Relaxed structures: TiCoP

Films of TiCoP with (001) faces were cut to different thicknesses. Each has the bulk's composition, and bare surfaces. The in-plane lattice was held at the bulk's, and all atoms relaxed.

The (001) surface of TiCoP (Pnma), 6.8 Å film, relaxed in r2SCAN:
12
Lattice="6.001 0 0 0 3.5324 0 0 0 18.8013" pbc="T T F"
Ti 2.858 2.649 6.601
P 4.688 0.883 6.801
Co 0.891 0.883 7.36
Co 5.11 2.649 8.13
P 1.333 2.649 8.546
Ti 3.124 0.883 8.863
Ti 0.124 0.883 9.939
P 4.333 2.649 10.255
Co 2.109 2.649 10.671
Co 3.891 0.883 11.441
P 1.687 0.883 12
Ti 5.858 2.649 12.2

The (001) surface of TiCoP (Pnma), 6.8 Å film, relaxed in PBEsol:
12
Lattice="5.9623 0 0 0 3.5152 0 0 0 18.8013" pbc="T T F"
Ti 2.833 2.636 6.613
P 4.651 0.879 6.811
Co 0.886 0.879 7.362
Co 5.079 2.636 8.126
P 1.329 2.636 8.56
Ti 3.109 0.879 8.864
Ti 0.128 0.879 9.937
P 4.31 2.636 10.242
Co 2.097 2.636 10.675
Co 3.867 0.879 11.439
P 1.67 0.879 11.991
Ti 5.814 2.636 12.188

The (001) surface of TiCoP (Pnma), 6.8 Å film, relaxed in r2SCAN+rVV10:
12
Lattice="5.9868 0 0 0 3.5249 0 0 0 18.8013" pbc="T T F"
Ti 2.841 2.644 6.598
P 4.679 0.881 6.796
Co 0.892 0.881 7.359
Co 5.096 2.644 8.133
P 1.33 2.644 8.55
Ti 3.121 0.881 8.861
Ti 0.128 0.881 9.94
P 4.323 2.644 10.251
Co 2.103 2.644 10.668
Co 3.886 0.881 11.442
P 1.686 0.881 12.005
Ti 5.834 2.644 12.204

The (001) surface of TiCoP (Pnma), 10.2 Å film, relaxed in r2SCAN:
18
Lattice="6.001 0 0 0 3.5324 0 0 0 22.1852" pbc="T T F"
Ti 2.893 2.649 6.591
P 4.696 0.883 6.806
Co 0.914 0.883 7.358
Co 5.142 2.649 8.112
P 1.367 2.649 8.525
Ti 3.176 0.883 8.896
Ti 0.12 0.883 9.906
P 4.394 2.649 10.267
Co 2.175 2.649 10.651
Co 3.826 0.883 11.534
P 1.607 0.883 11.918
Ti 5.881 2.649 12.279
Ti 2.825 2.649 13.289
P 4.634 0.883 13.661
Co 0.859 0.883 14.074
Co 5.087 2.649 14.828
P 1.305 2.649 15.379
Ti 3.108 0.883 15.594

The (001) surface of TiCoP (Pnma), 10.2 Å film, relaxed in PBEsol:
18
Lattice="5.9623 0 0 0 3.5152 0 0 0 22.1852" pbc="T T F"
Ti 2.86 2.636 6.605
P 4.653 0.879 6.821
Co 0.902 0.879 7.364
Co 5.104 2.636 8.117
P 1.358 2.636 8.542
Ti 3.154 0.879 8.902
Ti 0.124 0.879 9.911
P 4.366 2.636 10.262
Co 2.153 2.636 10.661
Co 3.809 0.879 11.525
P 1.596 0.879 11.923
Ti 5.838 2.636 12.274
Ti 2.809 2.636 13.284
P 4.604 0.879 13.643
Co 0.858 0.879 14.068
Co 5.06 2.636 14.821
P 1.31 2.636 15.364
Ti 3.102 0.879 15.58

The (001) surface of TiCoP (Pnma), 10.2 Å film, relaxed in r2SCAN+rVV10:
18
Lattice="5.9868 0 0 0 3.5249 0 0 0 22.1852" pbc="T T F"
Ti 2.876 2.644 6.59
P 4.687 0.881 6.805
Co 0.914 0.881 7.359
Co 5.126 2.644 8.118
P 1.363 2.644 8.532
Ti 3.169 0.881 8.898
Ti 0.121 0.881 9.908
P 4.383 2.644 10.267
Co 2.169 2.644 10.653
Co 3.818 0.881 11.532
P 1.604 0.881 11.919
Ti 5.866 2.644 12.277
Ti 2.818 2.644 13.287
P 4.624 0.881 13.653
Co 0.86 0.881 14.068
Co 5.073 2.644 14.826
P 1.3 2.644 15.38
Ti 3.111 0.881 15.595

The (001) surface of TiCoP (Pnma), 13.5 Å film, relaxed in r2SCAN:
24
Lattice="6.001 0 0 0 3.5324 0 0 0 25.569" pbc="T T F"
Ti 2.882 2.649 6.585
P 4.676 0.883 6.803
Co 0.893 0.883 7.354
Co 5.132 2.649 8.11
P 1.355 2.649 8.518
Ti 3.161 0.883 8.89
Ti 0.11 0.883 9.895
P 4.382 2.649 10.262
Co 2.155 2.649 10.645
Co 3.817 0.883 11.51
P 1.595 0.883 11.905
Ti 5.848 2.649 12.3
Ti 2.847 2.649 13.269
P 4.596 0.883 13.664
Co 0.816 0.883 14.059
Co 5.155 2.649 14.924
P 1.381 2.649 15.307
Ti 3.11 0.883 15.674
Ti 0.16 0.883 16.679
P 4.355 2.649 17.051
Co 2.132 2.649 17.459
Co 3.894 0.883 18.215
P 1.676 0.883 18.766
Ti 5.882 2.649 18.984

The (001) surface of TiCoP (Pnma), 13.5 Å film, relaxed in PBEsol:
24
Lattice="5.9623 0 0 0 3.5152 0 0 0 25.569" pbc="T T F"
Ti 2.852 2.636 6.604
P 4.637 0.879 6.823
Co 0.886 0.879 7.366
Co 5.096 2.636 8.12
P 1.349 2.636 8.541
Ti 3.142 0.879 8.901
Ti 0.117 0.879 9.906
P 4.357 2.636 10.263
Co 2.138 2.636 10.659
Co 3.802 0.879 11.51
P 1.587 0.879 11.914
Ti 5.809 2.636 12.298
Ti 2.828 2.636 13.271
P 4.569 0.879 13.655
Co 0.821 0.879 14.059
Co 5.119 2.636 14.91
P 1.376 2.636 15.307
Ti 3.098 0.879 15.663
Ti 0.161 0.879 16.668
P 4.33 2.636 17.028
Co 2.115 2.636 17.449
Co 3.867 0.879 18.203
P 1.656 0.879 18.747
Ti 5.833 2.636 18.965

The (001) surface of TiCoP (Pnma), 13.5 Å film, relaxed in r2SCAN+rVV10:
24
Lattice="5.9868 0 0 0 3.5249 0 0 0 25.569" pbc="T T F"
Ti 2.865 2.644 6.586
P 4.669 0.881 6.805
Co 0.895 0.881 7.358
Co 5.116 2.644 8.12
P 1.351 2.644 8.528
Ti 3.155 0.881 8.895
Ti 0.111 0.881 9.901
P 4.372 2.644 10.265
Co 2.15 2.644 10.649
Co 3.81 0.881 11.511
P 1.592 0.881 11.908
Ti 5.834 2.644 12.301
Ti 2.841 2.644 13.268
P 4.586 0.881 13.661
Co 0.816 0.881 14.058
Co 5.143 2.644 14.92
P 1.379 2.644 15.304
Ti 3.105 0.881 15.668
Ti 0.162 0.881 16.674
P 4.344 2.644 17.041
Co 2.123 2.644 17.449
Co 3.889 0.881 18.211
P 1.676 0.881 18.764
Ti 5.858 2.644 18.983
